Relaxed structures: MgMnSn

In MgMnSn, one Sn atom in 8 was replaced by As, In or Pb. All runs used one cell of 24 atoms, in which the atoms and the lattice relaxed.

MgMnSn (P4/nmm), spin-polarized, relaxed in r2SCAN+rVV10:
{"group": "P4/nmm", "origin": 2, "cell": {"a": 4.284, "c": 6.839}, "sites": [["Mg", "2c", 0.25, 0.25, 0.3149], ["Mn", "2a", 0.25, 0.75, 0], ["Sn", "2c", 0.25, 0.25, 0.7388]]}

As substituting for Sn in MgMnSn (P4/nmm), 1 in 8, spin-polarized, relaxed in r2SCAN:
{"group": "I4mm", "cell": {"a": 8.548, "c": 13.655}, "sites": [["As", "2a", 0, 0, 0.3772], ["Mg", "2a", 0, 0, 0.1671], ["Mg", "2a", 0, 0, 0.6591], ["Mg", "4b", 0, 0.5, 0.1559], ["Mg", "8c", 0.2476, 0.2476, 0.3417], ["Mn", "8d", 0, 0.2445, 0.4981], ["Mn", "8d", 0, 0.2494, 0.9992], ["Sn", "2a", 0, 0, 0.8687], ["Sn", "4b", 0, 0.5, 0.3686], ["Sn", "8c", 0.2496, 0.2496, 0.1306]]}

As substituting for Sn in MgMnSn (P4/nmm), 1 in 8, spin-polarized, relaxed in PBEsol:
{"group": "I4mm", "cell": {"a": 8.107, "c": 13.332}, "sites": [["As", "2a", 0, 0, 0.3805], ["Mg", "2a", 0, 0, 0.1651], ["Mg", "2a", 0, 0, 0.6538], ["Mg", "4b", 0, 0.5, 0.1499], ["Mg", "8c", 0.2447, 0.2447, 0.3456], ["Mn", "8d", 0, 0.2364, 0.498], ["Mn", "8d", 0, 0.2389, 0.9988], ["Sn", "2a", 0, 0, 0.8641], ["Sn", "4b", 0, 0.5, 0.379], ["Sn", "8c", 0.2499, 0.2499, 0.6273]]}

As substituting for Sn in MgMnSn (P4/nmm), 1 in 8, spin-polarized, relaxed in r2SCAN+rVV10:
{"group": "I4mm", "cell": {"a": 8.504, "c": 13.603}, "sites": [["As", "2a", 0, 0, 0.3772], ["Mg", "2a", 0, 0, 0.1673], ["Mg", "2a", 0, 0, 0.6587], ["Mg", "4b", 0, 0.5, 0.1557], ["Mg", "8c", 0.2471, 0.2471, 0.3419], ["Mn", "8d", 0, 0.2444, 0.4982], ["Mn", "8d", 0, 0.2492, 0.9992], ["Sn", "2a", 0, 0, 0.8683], ["Sn", "4b", 0, 0.5, 0.3686], ["Sn", "8c", 0.2496, 0.2496, 0.1307]]}

As substituting for Sn in MgMnSn (P4/nmm), 1 in 8, spin-polarized, relaxed in HSE06:
{"group": "I4mm", "cell": {"a": 8.643, "c": 13.884}, "sites": [["As", "2a", 0, 0, 0.3794], ["Mg", "2a", 0, 0, 0.1731], ["Mg", "2a", 0, 0, 0.663], ["Mg", "4b", 0, 0.5, 0.159], ["Mg", "8c", 0.2483, 0.2483, 0.3381], ["Mn", "8d", 0, 0.2488, 0.4983], ["Mn", "8d", 0, 0.2519, 0.9988], ["Sn", "2a", 0, 0, 0.8692], ["Sn", "4b", 0, 0.5, 0.3653], ["Sn", "8c", 0.2487, 0.2487, 0.1314]]}

As substituting for Sn in MgMnSn (P4/nmm), 1 in 8, spin-polarized, relaxed in HISS:
{"group": "I4mm", "cell": {"a": 8.68, "c": 13.975}, "sites": [["As", "2a", 0, 0, 0.3788], ["Mg", "2a", 0, 0, 0.1756], ["Mg", "2a", 0, 0, 0.6651], ["Mg", "4b", 0, 0.5, 0.1616], ["Mg", "8c", 0.2494, 0.2494, 0.3358], ["Mn", "8d", 0, 0.2486, 0.4982], ["Mn", "8d", 0, 0.2509, 0.9989], ["Sn", "2a", 0, 0, 0.8687], ["Sn", "4b", 0, 0.5, 0.3661], ["Sn", "8c", 0.2487, 0.2487, 0.1312]]}

In substituting for Sn in MgMnSn (P4/nmm), 1 in 8, spin-polarized, relaxed in r2SCAN:
{"group": "I4mm", "cell": {"a": 8.61, "c": 13.745}, "sites": [["In", "2a", 0, 0, 0.3703], ["Mg", "2a", 0, 0, 0.1584], ["Mg", "2a", 0, 0, 0.6563], ["Mg", "4b", 0, 0.5, 0.1584], ["Mg", "8c", 0.2477, 0.2477, 0.3423], ["Mn", "8d", 0, 0.2488, 0.9995], ["Mn", "8d", 0, 0.2501, 0.5003], ["Sn", "2a", 0, 0, 0.868], ["Sn", "4b", 0, 0.5, 0.3699], ["Sn", "8c", 0.2495, 0.2495, 0.1304]]}

In substituting for Sn in MgMnSn (P4/nmm), 1 in 8, spin-polarized, relaxed in PBEsol:
{"group": "I4mm", "cell": {"a": 8.208, "c": 13.387}, "sites": [["In", "2a", 0, 0, 0.3767], ["Mg", "2a", 0, 0, 0.1524], ["Mg", "2a", 0, 0, 0.6512], ["Mg", "4b", 0, 0.5, 0.1537], ["Mg", "8c", 0.2482, 0.2482, 0.3471], ["Mn", "8d", 0, 0.2523, 0.9995], ["Mn", "8d", 0, 0.2558, 0.5006], ["Sn", "2a", 0, 0, 0.8735], ["Sn", "4b", 0, 0.5, 0.3703], ["Sn", "8c", 0.2493, 0.2493, 0.1273]]}

In substituting for Sn in MgMnSn (P4/nmm), 1 in 8, spin-polarized, relaxed in r2SCAN+rVV10:
{"group": "I4mm", "cell": {"a": 8.563, "c": 13.706}, "sites": [["In", "2a", 0, 0, 0.3705], ["Mg", "2a", 0, 0, 0.1585], ["Mg", "2a", 0, 0, 0.656], ["Mg", "4b", 0, 0.5, 0.1583], ["Mg", "8c", 0.2477, 0.2477, 0.3424], ["Mn", "8d", 0, 0.2488, 0.9995], ["Mn", "8d", 0, 0.2505, 0.5004], ["Sn", "2a", 0, 0, 0.8677], ["Sn", "4b", 0, 0.5, 0.3696], ["Sn", "8c", 0.2495, 0.2495, 0.1306]]}

In substituting for Sn in MgMnSn (P4/nmm), 1 in 8, spin-polarized, relaxed in HSE06:
{"group": "I4mm", "cell": {"a": 8.691, "c": 14.023}, "sites": [["In", "2a", 0, 0, 0.3683], ["Mg", "2a", 0, 0, 0.1623], ["Mg", "2a", 0, 0, 0.6609], ["Mg", "4b", 0, 0.5, 0.1629], ["Mg", "8c", 0.2474, 0.2474, 0.3381], ["Mn", "8d", 0, 0.2489, 0.9998], ["Mn", "8d", 0, 0.2491, 0.5], ["Sn", "2a", 0, 0, 0.8672], ["Sn", "4b", 0, 0.5, 0.3693], ["Sn", "8c", 0.2498, 0.2498, 0.1314]]}

Pb substituting for Sn in MgMnSn (P4/nmm), 1 in 8, spin-polarized, relaxed in r2SCAN:
{"group": "I4mm", "cell": {"a": 8.625, "c": 13.75}, "sites": [["Mg", "2a", 0, 0, 0.1523], ["Mg", "2a", 0, 0, 0.6583], ["Mg", "4b", 0, 0.5, 0.1584], ["Mg", "8c", 0.2473, 0.2473, 0.8427], ["Mn", "8d", 0, 0.2515, 0.5007], ["Mn", "8d", 0, 0.2517, 0.0004], ["Pb", "2a", 0, 0, 0.364], ["Sn", "2a", 0, 0, 0.8714], ["Sn", "4b", 0, 0.5, 0.3693], ["Sn", "8c", 0.2499, 0.2499, 0.1307]]}

Pb substituting for Sn in MgMnSn (P4/nmm), 1 in 8, spin-polarized, relaxed in PBEsol:
{"group": "I4mm", "cell": {"a": 8.213, "c": 13.408}, "sites": [["Mg", "2a", 0, 0, 0.147], ["Mg", "2a", 0, 0, 0.6539], ["Mg", "4b", 0, 0.5, 0.1536], ["Mg", "8c", 0.2474, 0.2474, 0.8475], ["Mn", "8d", 0, 0.2525, 0.5006], ["Mn", "8d", 0, 0.2534, 0.0006], ["Pb", "2a", 0, 0, 0.3663], ["Sn", "2a", 0, 0, 0.8764], ["Sn", "4b", 0, 0.5, 0.3715], ["Sn", "8c", 0.25, 0.25, 0.1277]]}

Pb substituting for Sn in MgMnSn (P4/nmm), 1 in 8, spin-polarized, relaxed in r2SCAN+rVV10:
{"group": "I4mm", "cell": {"a": 8.584, "c": 13.708}, "sites": [["Mg", "2a", 0, 0, 0.1523], ["Mg", "2a", 0, 0, 0.6583], ["Mg", "4b", 0, 0.5, 0.158], ["Mg", "8c", 0.2474, 0.2474, 0.8429], ["Mn", "8d", 0, 0.2511, 0.5007], ["Mn", "8d", 0, 0.2515, 0.0004], ["Pb", "2a", 0, 0, 0.3637], ["Sn", "2a", 0, 0, 0.8711], ["Sn", "4b", 0, 0.5, 0.3694], ["Sn", "8c", 0.2499, 0.2499, 0.1309]]}

Pb substituting for Sn in MgMnSn (P4/nmm), 1 in 8, spin-polarized, relaxed in HSE06:
{"group": "I4mm", "cell": {"a": 8.717, "c": 14.015}, "sites": [["Mg", "2a", 0, 0, 0.1565], ["Mg", "2a", 0, 0, 0.6626], ["Mg", "4b", 0, 0.5, 0.1624], ["Mg", "8c", 0.2472, 0.2472, 0.8385], ["Mn", "8d", 0, 0.2506, 0.5007], ["Mn", "8d", 0, 0.2508, 0.0004], ["Pb", "2a", 0, 0, 0.3632], ["Sn", "2a", 0, 0, 0.8698], ["Sn", "4b", 0, 0.5, 0.3689], ["Sn", "8c", 0.25, 0.25, 0.1318]]}
